Relaxed structures: AlCu

In AlCu, every Al atom was replaced by Ti, Sn or Ta. Each began in the structure of AlCu, and the atoms and the lattice relaxed within its symmetry.

SnCu (R-3m), unstable to distortion according to a learned potential, relaxed in PBEsol (VASP):
{"group": "R-3m", "cell": {"a": 3.258, "c": 11.868}, "sites": [["Cu", "3b", 0, 0, 0.5], ["Sn", "3a", 0, 0, 0]]}

SnCu (R-3m), held on the lattice of AlCu, relaxed in PBEsol (VASP):
{"group": "R-3m", "cell": {"a": 2.748, "c": 12.215}, "sites": [["Cu", "3b", 0, 0, 0.5], ["Sn", "3a", 0, 0, 0]]}
